Relaxed structures: TiVO3

Films of TiVO3 were cut with (010), (100) or (110) faces. Each has the bulk's composition, and bare surfaces. Indices refer to the conventional cell of the ordered crystal (P21/m). The in-plane lattice was held at the bulk's, and all atoms relaxed.

TiVO3 (P21/m), spin-polarized, relaxed in r2SCAN:
{"group": "P2_1/m", "cell": {"a": 4.717, "b": 2.912, "c": 7.638, "beta": 103.62}, "sites": [["O", "2e", 0.0495, 0.75, 0.8238], ["O", "2e", 0.2298, 0.75, 0.5024], ["O", "2e", 0.4732, 0.75, 0.1466], ["Ti", "2e", 0.1835, 0.25, 0.6547], ["V", "2e", 0.2108, 0.25, 0.005]]}

TiVO3 (P21/m), spin-polarized, relaxed in PBEsol:
{"group": "P2_1/m", "cell": {"a": 4.701, "b": 2.885, "c": 7.618, "beta": 103.66}, "sites": [["O", "2e", 0.0478, 0.75, 0.8252], ["O", "2e", 0.2319, 0.75, 0.5009], ["O", "2e", 0.4735, 0.75, 0.1458], ["Ti", "2e", 0.1772, 0.25, 0.6541], ["V", "2e", 0.2136, 0.25, 0.0042]]}

The (010) surface of TiVO3 (P21/m), 10.1 Å film, spin-polarized, relaxed in r2SCAN (doubtful):
35
Lattice="7.6382 0.0003 0 -1.1111 4.5835 0 0 0 21.6573" pbc="T T F"
O 6.17 2.151 6.101
O 2.965 3.816 6.273
O 0.274 4.466 6.521
Ti 4.904 0.876 6.623
V -0.016 1.019 6.781
Ti 1.739 3.902 7.617
V 6.709 3.382 7.761
O 6.236 0.089 7.858
O 3.554 1.148 7.91
O 0.775 2.227 7.937
O 5.803 2.356 9.238
V -0.199 1.097 9.286
O 2.73 3.587 9.307
Ti 4.783 0.727 9.382
O 0.127 4.311 9.378
O 6.229 0.221 10.829
O 3.596 1.057 10.829
O 0.594 2.107 10.829
V 6.598 3.362 10.829
Ti 1.552 3.787 10.829
Ti 4.783 0.727 12.275
O 0.127 4.311 12.279
V -0.199 1.097 12.371
O 5.803 2.356 12.419
O 2.73 3.587 12.351
O 3.554 1.148 13.747
O 0.775 2.227 13.721
O 6.236 0.089 13.799
V 6.709 3.382 13.896
Ti 1.739 3.902 14.04
V -0.016 1.019 14.877
Ti 4.904 0.876 15.034
O 0.274 4.466 15.136
O 2.965 3.816 15.385
O 6.17 2.151 15.556

The (100) surface of TiVO3 (P21/m), 9.1 Å film, spin-polarized, relaxed in r2SCAN:
20
Lattice="2.9122 0 0 0 7.6382 0 0 0 21.893" pbc="T T F"
O 0.728 5.95 6.019
V 2.184 6.38 6.924
O 0.728 2.707 7.494
O 0.728 0.131 8.069
Ti 2.184 1.624 8.116
O 2.184 5.327 8.664
Ti 0.728 3.86 9.209
O 2.184 2.574 9.7
V 0.728 6.463 9.724
O 2.184 7.141 10.926
O 0.728 4.802 10.967
O 0.728 1.73 12.193
V 2.184 5.48 12.169
Ti 2.184 0.444 12.684
O 0.728 6.616 13.229
Ti 0.728 2.681 13.777
O 2.184 4.173 13.824
O 2.184 1.597 14.399
V 0.728 5.562 14.969
O 2.184 5.993 15.874

The (100) surface of TiVO3 (P21/m), 9.1 Å film, spin-polarized, relaxed in PBEsol (doubtful):
20
Lattice="2.8852 0 0 0 7.6187 0 0 0 21.893" pbc="T T F"
O 0.721 5.79 6.522
V 2.164 6.313 7.459
O 0.721 2.693 7.67
O 0.721 0.106 8.178
Ti 2.164 1.582 8.203
O 2.164 5.015 8.875
Ti 0.721 3.657 9.508
V 0.721 6.261 9.643
O 2.164 2.338 9.868
O 2.164 7.102 10.761
O 0.721 4.81 11.132
O 0.721 1.955 12.025
V 2.164 5.651 12.25
Ti 2.164 0.636 12.385
O 0.721 6.897 13.018
Ti 0.721 2.711 13.69
O 2.164 4.187 13.715
O 2.164 1.601 14.223
V 0.721 5.599 14.434
O 2.164 6.122 15.371

The (110) surface of TiVO3 (P21/m), 9.8 Å film, spin-polarized, relaxed in r2SCAN (doubtful):
40
Lattice="7.6382 0.0002 0 -1.1111 5.4304 0 0 0 22.5815" pbc="T T F"
V 2.432 2.86 6.804
Ti 7.191 0.904 7.153
O 0.617 2.56 7.463
O -0.091 5.344 7.556
O 2.48 4.489 7.72
O 4.97 4.826 7.685
O 5.667 1.935 7.825
O 3.168 1.612 7.955
Ti 4.582 0.445 8.524
V 0.871 4.137 8.773
V 1.424 1.332 8.936
Ti 5.235 3.42 9.056
O 6.833 3.709 9.926
O 4.143 4.701 10.015
O 2.53 0.138 10.099
O 7.376 1.019 10.196
O 4.63 1.843 10.157
O 1.827 2.89 10.158
Ti 2.928 1.745 11.229
V -0.228 5.197 11.228
Ti 5.822 0.57 11.352
V 0.229 2.549 11.354
O 4.12 0.472 12.424
O 1.373 1.296 12.386
O 5.812 4.856 12.424
O 6.22 2.177 12.482
O 3.496 3.045 12.566
O 0.806 4.036 12.655
Ti 2.403 4.325 13.526
V 7.326 0.984 13.646
V 6.767 3.608 13.808
Ti 4.167 1.87 14.057
O 5.582 0.703 14.626
O 3.083 0.38 14.756
O 2.668 2.92 14.896
O 5.159 3.256 14.862
O 0.091 2.402 15.026
O -0.617 5.186 15.118
Ti 1.559 1.411 15.429
V 5.206 4.886 15.778

The (110) surface of TiVO3 (P21/m), 9.8 Å film, spin-polarized, relaxed in PBEsol:
40
Lattice="7.6187 -0.0012 0 -1.1094 5.4024 0 0 0 22.5815" pbc="T T F"
V 2.149 2.763 7.001
Ti 7.036 0.842 7.3
O 4.788 4.736 7.641
O 5.491 1.875 7.766
O 0.465 2.437 7.819
O 2.287 4.385 7.832
O -0.269 5.146 7.82
O 2.968 1.49 7.987
Ti 4.48 0.371 8.566
Ti 5.152 3.363 9.05
V 0.762 4.13 9.05
V 1.398 1.097 9.088
O 6.708 3.631 10.033
O 4.122 4.655 10.032
O 4.574 1.804 10.121
O 1.774 2.769 10.141
O 2.65 0.053 10.196
O 7.385 1.012 10.209
V -0.173 5.1 11.162
Ti 5.818 0.603 11.296
Ti 2.909 1.699 11.285
V 0.172 2.605 11.419
O 1.342 1.29 12.373
O 6.077 2.248 12.385
O 5.844 4.934 12.441
O 4.152 0.498 12.461
O 3.496 3.048 12.55
O 0.909 4.073 12.549
V 7.328 1.204 13.493
V 6.855 3.574 13.532
Ti 2.465 4.341 13.532
Ti 4.247 1.931 14.016
O 5.759 0.812 14.594
O 5.33 3.319 14.75
O 3.236 0.426 14.816
O 0.267 2.559 14.761
O -0.467 5.268 14.763
O 2.829 2.968 14.941
Ti 1.69 1.459 15.281
V 5.469 4.941 15.58
